Relaxed structures: Ca2AlSi

The outermost plane of Ca on both faces of a (010) film of Ca2AlSi was replaced by Li, Sr or Zr. The film has 20 atoms in its cell. They relaxed, at the in-plane lattice that an earlier step gave it.

A (010) film of Ca2AlSi, about 11 Å thick (on the ordered crystal's own axes), relaxed in PBEsol:
20
Lattice="4.098 0 0 0 11.114 0 0 0 21.8663" pbc="T T F"
Al 0 2.121 6.393
Ca 2.049 8.926 6.507
Ca 0 5.436 6.601
Si 2.049 0.797 6.66
Al 0 7.837 8.599
Ca 2.049 3.114 8.668
Si 2.049 6.339 8.653
Ca 0 0.004 8.761
Si 2.049 0.805 10.933
Al 0 2.291 10.933
Ca 0 5.585 10.933
Ca 2.049 8.688 10.933
Ca 0 0.004 13.105
Ca 2.049 3.114 13.198
Si 2.049 6.339 13.213
Al 0 7.837 13.268
Si 2.049 0.797 15.206
Ca 0 5.436 15.265
Ca 2.049 8.926 15.359
Al 0 2.121 15.473

A (010) film of Ca2AlSi, about 11 Å thick (on the ordered crystal's own axes), relaxed in r2SCAN:
20
Lattice="4.098 0 0 0 11.114 0 0 0 21.8663" pbc="T T F"
Al 0 2.113 6.308
Ca 2.049 8.924 6.411
Ca 0 5.446 6.512
Si 2.049 0.81 6.575
Al 0 7.827 8.548
Ca 2.049 3.117 8.636
Si 2.049 6.337 8.615
Ca 0 0.008 8.721
Si 2.049 0.803 10.933
Al 0 2.281 10.933
Ca 0 5.589 10.933
Ca 2.049 8.68 10.933
Ca 0 0.008 13.145
Ca 2.049 3.117 13.23
Si 2.049 6.337 13.252
Al 0 7.827 13.318
Si 2.049 0.81 15.291
Ca 0 5.446 15.354
Ca 2.049 8.924 15.455
Al 0 2.113 15.559

A (010) film of Ca2AlSi, about 11 Å thick (on the ordered crystal's own axes), with Li for the outermost Ca, relaxed in PBEsol:
20
Lattice="4.098 0 0 0 11.114 0 0 0 22.0805" pbc="T T F"
Al 0 2.098 6.632
Si 2.049 0.759 6.845
Li 2.049 8.991 7.129
Li 0 5.36 7.272
Ca 2.049 3.173 8.772
Si 2.049 6.37 8.767
Al 0 7.81 8.787
Ca 0 11.087 8.899
Si 2.049 0.854 11.04
Al 0 2.313 11.04
Ca 0 5.562 11.04
Ca 2.049 8.719 11.04
Ca 0 11.087 13.181
Ca 2.049 3.173 13.308
Si 2.049 6.37 13.314
Al 0 7.81 13.294
Li 0 5.36 14.809
Li 2.049 8.991 14.952
Si 2.049 0.759 15.235
Al 0 2.098 15.448

A (010) film of Ca2AlSi, about 11 Å thick (on the ordered crystal's own axes), with Li for the outermost Ca, relaxed in r2SCAN:
20
Lattice="4.098 0 0 0 11.114 0 0 0 22.0805" pbc="T T F"
Al 0 2.058 6.509
Si 2.049 0.755 6.721
Li 2.049 8.969 7.037
Li 0 5.395 7.21
Ca 2.049 3.162 8.713
Si 2.049 6.382 8.722
Al 0 7.814 8.744
Ca 0 11.105 8.843
Si 2.049 0.859 11.04
Al 0 2.31 11.04
Ca 0 5.57 11.04
Ca 2.049 8.727 11.04
Ca 0 11.105 13.237
Al 0 7.814 13.337
Ca 2.049 3.162 13.368
Si 2.049 6.382 13.359
Li 0 5.395 14.87
Li 2.049 8.969 15.043
Si 2.049 0.755 15.36
Al 0 2.058 15.571

A (010) film of Ca2AlSi, about 11 Å thick (on the ordered crystal's own axes), with Sr for the outermost Ca, relaxed in PBEsol:
20
Lattice="4.098 0 0 0 11.114 0 0 0 22.0805" pbc="T T F"
Sr 0 5.439 6.427
Sr 2.049 8.934 6.357
Al 0 2.088 6.5
Si 2.049 0.838 6.798
Si 2.049 6.332 8.742
Al 0 7.814 8.696
Ca 2.049 3.151 8.808
Ca 0 11.1 8.898
Si 2.049 0.807 11.04
Al 0 2.293 11.04
Ca 0 5.598 11.04
Ca 2.049 8.655 11.04
Ca 0 11.1 13.182
Ca 2.049 3.151 13.273
Si 2.049 6.332 13.339
Al 0 7.814 13.385
Si 2.049 0.838 15.282
Al 0 2.088 15.58
Sr 0 5.439 15.654
Sr 2.049 8.934 15.724

A (010) film of Ca2AlSi, about 11 Å thick (on the ordered crystal's own axes), with Sr for the outermost Ca, relaxed in r2SCAN:
20
Lattice="4.098 0 0 0 11.114 0 0 0 22.0805" pbc="T T F"
Sr 0 5.442 6.336
Sr 2.049 8.939 6.255
Al 0 2.08 6.418
Si 2.049 0.854 6.719
Al 0 7.805 8.65
Si 2.049 6.33 8.701
Ca 2.049 3.154 8.782
Ca 0 11.1 8.863
Si 2.049 0.803 11.04
Al 0 2.283 11.04
Ca 0 5.604 11.04
Ca 2.049 8.647 11.04
Ca 0 11.1 13.218
Ca 2.049 3.154 13.298
Si 2.049 6.33 13.379
Al 0 7.805 13.431
Si 2.049 0.854 15.362
Al 0 2.08 15.662
Sr 0 5.442 15.745
Sr 2.049 8.939 15.825

A (010) film of Ca2AlSi, about 11 Å thick (on the ordered crystal's own axes), with Zr for the outermost Ca, relaxed in PBEsol:
20
Lattice="4.098 0 0 0 11.114 0 0 0 22.0805" pbc="T T F"
Al 0 1.729 6.492
Si 2.049 0.323 6.763
Zr 0 6.031 7.067
Zr 2.049 8.619 7.128
Ca 2.049 3.193 8.537
Si 2.049 6.374 8.799
Ca 0 0.002 8.995
Al 0 8.017 8.985
Si 2.049 1.013 11.04
Al 0 2.454 11.04
Ca 0 5.574 11.04
Ca 2.049 8.9 11.04
Ca 0 0.002 13.085
Al 0 8.017 13.095
Si 2.049 6.374 13.282
Ca 2.049 3.193 13.544
Zr 0 6.031 15.013
Zr 2.049 8.619 14.952
Si 2.049 0.323 15.317
Al 0 1.729 15.589

A (010) film of Ca2AlSi, about 11 Å thick (on the ordered crystal's own axes), with Zr for the outermost Ca, relaxed in r2SCAN:
20
Lattice="4.098 0 0 0 11.114 0 0 0 22.0805" pbc="T T F"
Al 0 1.75 6.403
Si 2.049 0.358 6.674
Zr 0 6.013 6.92
Zr 2.049 8.631 6.981
Ca 2.049 3.176 8.489
Si 2.049 6.348 8.694
Al 0 8.018 8.871
Ca 0 0.014 8.951
Si 2.049 1.008 11.04
Al 0 2.449 11.04
Ca 0 5.597 11.04
Ca 2.049 8.848 11.04
Ca 0 0.014 13.129
Al 0 8.018 13.209
Si 2.049 6.348 13.387
Ca 2.049 3.176 13.592
Zr 2.049 8.631 15.099
Zr 0 6.013 15.16
Si 2.049 0.358 15.407
Al 0 1.75 15.677
